Relaxed structures: GaGeS

In GaGeS, every Ge atom was replaced by Si or Pb. Each began in the structure of GaGeS, and the atoms and the lattice relaxed within its symmetry.

GaGeS (R-3m), relaxed in rev-vdW-DF2 (Quantum ESPRESSO):
{"group": "R-3m", "cell": {"a": 3.801, "c": 32.521}, "sites": [["Ga", "6c", 0, 0, 0.2443], ["Ge", "6c", 0, 0, 0.3193], ["S", "6c", 0, 0, 0.1194]]}

GaGeS (R-3m), relaxed in optPBE-vdW (VASP):
{"group": "R-3m", "cell": {"a": 3.84, "c": 33.1}, "sites": [["Ga", "6c", 0, 0, 0.2449], ["Ge", "6c", 0, 0, 0.3194], ["S", "6c", 0, 0, 0.1183]]}

GaGeS (R-3m), relaxed in r2SCAN+rVV10 (VASP):
{"group": "R-3m", "cell": {"a": 3.764, "c": 32.418}, "sites": [["Ga", "6c", 0, 0, 0.2446], ["Ge", "6c", 0, 0, 0.3192], ["S", "6c", 0, 0, 0.1187]]}

GaGeS (R-3m), relaxed in optB88-vdW (SIESTA):
{"group": "R-3m", "cell": {"a": 3.862, "c": 32.732}, "sites": [["Ga", "6c", 0, 0, 0.2436], ["Ge", "6c", 0, 0, 0.3192], ["S", "6c", 0, 0, 0.1205]]}

GaSiS (R-3m), relaxed in rev-vdW-DF2 (Quantum ESPRESSO):
{"group": "R-3m", "cell": {"a": 3.729, "c": 32.381}, "sites": [["Ga", "6c", 0, 0, 0.2461], ["S", "6c", 0, 0, 0.1188], ["Si", "6c", 0, 0, 0.3204]]}

GaSiS (R-3m), relaxed in optPBE-vdW (VASP):
{"group": "R-3m", "cell": {"a": 3.757, "c": 32.92}, "sites": [["Ga", "6c", 0, 0, 0.2471], ["S", "6c", 0, 0, 0.1174], ["Si", "6c", 0, 0, 0.3208]]}

GaSiS (R-3m), relaxed in r2SCAN+rVV10 (VASP):
{"group": "R-3m", "cell": {"a": 3.701, "c": 32.262}, "sites": [["Ga", "6c", 0, 0, 0.2463], ["S", "6c", 0, 0, 0.1182], ["Si", "6c", 0, 0, 0.3204]]}

GaSiS (R-3m), relaxed in optB88-vdW (SIESTA):
{"group": "R-3m", "cell": {"a": 3.772, "c": 32.601}, "sites": [["Ga", "6c", 0, 0, 0.2459], ["S", "6c", 0, 0, 0.1197], ["Si", "6c", 0, 0, 0.3205]]}

GaPbS (R-3m), relaxed in optPBE-vdW (VASP):
{"group": "R-3m", "cell": {"a": 3.592, "c": 42.991}, "sites": [["Ga", "6c", 0, 0, 0.229], ["Pb", "6c", 0, 0, 0.296], ["S", "6c", 0, 0, 0.1307]]}

GaPbS (R-3m), relaxed in r2SCAN+rVV10 (VASP):
{"group": "R-3m", "cell": {"a": 3.513, "c": 42.42}, "sites": [["Ga", "6c", 0, 0, 0.2287], ["Pb", "6c", 0, 0, 0.295], ["S", "6c", 0, 0, 0.131]]}

GaPbS (R-3m), relaxed in optB88-vdW (SIESTA):
{"group": "R-3m", "cell": {"a": 3.6, "c": 42.62}, "sites": [["Ga", "6c", 0, 0, 0.2285], ["Pb", "6c", 0, 0, 0.2959], ["S", "6c", 0, 0, 0.132]]}

GaSiS (R-3m), held on the lattice of GaGeS, relaxed in rev-vdW-DF2 (Quantum ESPRESSO):
{"group": "R-3m", "cell": {"a": 3.801, "c": 32.515}, "sites": [["Ga", "6c", 0, 0, 0.2467], ["S", "6c", 0, 0, 0.1172], ["Si", "6c", 0, 0, 0.321]]}

GaSiS (R-3m), held on the lattice of GaGeS, relaxed in optPBE-vdW (VASP):
{"group": "R-3m", "cell": {"a": 3.841, "c": 33.092}, "sites": [["Ga", "6c", 0, 0, 0.2478], ["S", "6c", 0, 0, 0.1155], ["Si", "6c", 0, 0, 0.3214]]}

GaSiS (R-3m), held on the lattice of GaGeS, relaxed in r2SCAN+rVV10 (VASP):
{"group": "R-3m", "cell": {"a": 3.764, "c": 32.405}, "sites": [["Ga", "6c", 0, 0, 0.247], ["S", "6c", 0, 0, 0.1166], ["Si", "6c", 0, 0, 0.3209]]}

GaSiS (R-3m), held on the lattice of GaGeS, relaxed in optB88-vdW (SIESTA):
{"group": "R-3m", "cell": {"a": 3.863, "c": 32.721}, "sites": [["Ga", "6c", 0, 0, 0.2464], ["S", "6c", 0, 0, 0.118], ["Si", "6c", 0, 0, 0.3212]]}
